Relaxed structures: FeSn4

In FeSn4, every Sn atom was replaced by Ga or Pb. Each began in the structure of FeSn4, and the atoms and the lattice relaxed within its symmetry.

FeSn4 (P4/mcc), relaxed in rVV10 (VASP):
{"group": "P4/mcc", "cell": {"a": 6.311, "c": 6.027}, "sites": [["Fe", "2a", 0, 0, 0.25], ["Sn", "8m", 0.1833, 0.3121, 0]]}

FeSn4 (P4/mcc), relaxed in MS1 (VASP):
{"group": "P4/mcc", "cell": {"a": 6.112, "c": 5.917}, "sites": [["Fe", "2a", 0, 0, 0.25], ["Sn", "8m", 0.196, 0.3075, 0]]}

FeSn4 (P4/mcc), relaxed in HSE03 (our DFT code):
{"group": "P4/mcc", "cell": {"a": 6.078, "c": 6.055}, "sites": [["Fe", "2a", 0, 0, 0.25], ["Sn", "8m", 0.223, 0.2897, 0]]}

FeSn4 (P4/mcc), relaxed in HSE06 (our DFT code):
{"group": "P4/mcc", "cell": {"a": 6.067, "c": 6.048}, "sites": [["Fe", "2a", 0, 0, 0.25], ["Sn", "8m", 0.2255, 0.2881, 0]]}

FeSn4 (P4/mcc), relaxed in WC (SIESTA):
{"group": "P4/mcc", "cell": {"a": 6.139, "c": 5.921}, "sites": [["Fe", "2a", 0, 0, 0.25], ["Sn", "8m", 0.1873, 0.3135, 0]]}

FeGa4 (P4/mmm), spin-polarized, relaxed in r2SCAN (our DFT code) (doubtful):
{"group": "P4/mmm", "cell": {"a": 5.723, "c": 2.599}, "sites": [["Fe", "1b", 0, 0, 0.5], ["Ga", "4j", 0.27, 0.27, 0]]}

FeGa4 (P4/mmm), spin-polarized, relaxed in MS1 (VASP) (doubtful):
{"group": "P4/mmm", "cell": {"a": 5.683, "c": 2.588}, "sites": [["Fe", "1b", 0, 0, 0.5], ["Ga", "4j", 0.2696, 0.2696, 0]]}

FeGa4 (P4/mmm), spin-polarized, relaxed in HSE06 (our DFT code) (doubtful):
{"group": "P4/mmm", "cell": {"a": 5.793, "c": 2.645}, "sites": [["Fe", "1b", 0, 0, 0.5], ["Ga", "4j", 0.2712, 0.2712, 0]]}

FePb4 (P4/mcc), spin-polarized, relaxed in rVV10 (VASP):
{"group": "P4/mcc", "cell": {"a": 6.919, "c": 5.917}, "sites": [["Fe", "2a", 0, 0, 0.25], ["Pb", "8m", 0.1679, 0.3229, 0]]}

FePb4 (P4/mcc), spin-polarized, relaxed in r2SCAN (our DFT code) (doubtful):
{"group": "P4/mcc", "cell": {"a": 6.846, "c": 5.878}, "sites": [["Fe", "2a", 0, 0, 0.25], ["Pb", "8m", 0.1701, 0.3223, 0]]}

FePb4 (P4/mcc), spin-polarized, relaxed in MS1 (VASP) (doubtful):
{"group": "P4/mcc", "cell": {"a": 6.698, "c": 5.915}, "sites": [["Fe", "2a", 0, 0, 0.25], ["Pb", "8m", 0.1791, 0.3259, 0]]}

FePb4 (P4/mcc), spin-polarized, relaxed in HSE03 (our DFT code) (doubtful):
{"group": "P4/mcc", "cell": {"a": 6.78, "c": 5.996}, "sites": [["Fe", "2a", 0, 0, 0.25], ["Pb", "8m", 0.1808, 0.3284, 0]]}

FePb4 (P4/mcc), spin-polarized, relaxed in HSE06 (our DFT code) (doubtful):
{"group": "P4/mcc", "cell": {"a": 6.768, "c": 5.99}, "sites": [["Fe", "2a", 0, 0, 0.25], ["Pb", "8m", 0.1811, 0.3281, 0]]}

FePb4 (P4/mcc), spin-polarized, relaxed in WC (SIESTA):
{"group": "P4/mcc", "cell": {"a": 6.728, "c": 5.831}, "sites": [["Fe", "2a", 0, 0, 0.25], ["Pb", "8m", 0.1732, 0.3253, 0]]}

FePb4 (P4/mcc), held on the lattice of FeSn4, spin-polarized, relaxed in PBEsol (our DFT code):
{"group": "P4/mcc", "cell": {"a": 6.112, "c": 5.882}, "sites": [["Fe", "2a", 0, 0, 0.25], ["Pb", "8m", 0.1858, 0.3237, 0]]}

FePb4 (P4/mcc), held on the lattice of FeSn4, spin-polarized, relaxed in r2SCAN (our DFT code) (doubtful):
{"group": "P4/mcc", "cell": {"a": 6.074, "c": 6.142}, "sites": [["Fe", "2a", 0, 0, 0.25], ["Pb", "8m", 0.1943, 0.3224, 0]]}

FePb4 (P4/mcc), held on the lattice of FeSn4, spin-polarized, relaxed in MS1 (VASP) (doubtful):
{"group": "P4/mcc", "cell": {"a": 6.111, "c": 5.92}, "sites": [["Fe", "2a", 0, 0, 0.25], ["Pb", "8m", 0.1921, 0.3277, 0]]}

FePb4 (P4/mcc), held on the lattice of FeSn4, spin-polarized, relaxed in HSE06 (our DFT code) (doubtful):
{"group": "P4/mcc", "cell": {"a": 6.068, "c": 6.052}, "sites": [["Fe", "2a", 0, 0, 0.25], ["Pb", "8m", 0.1949, 0.3283, 0]]}
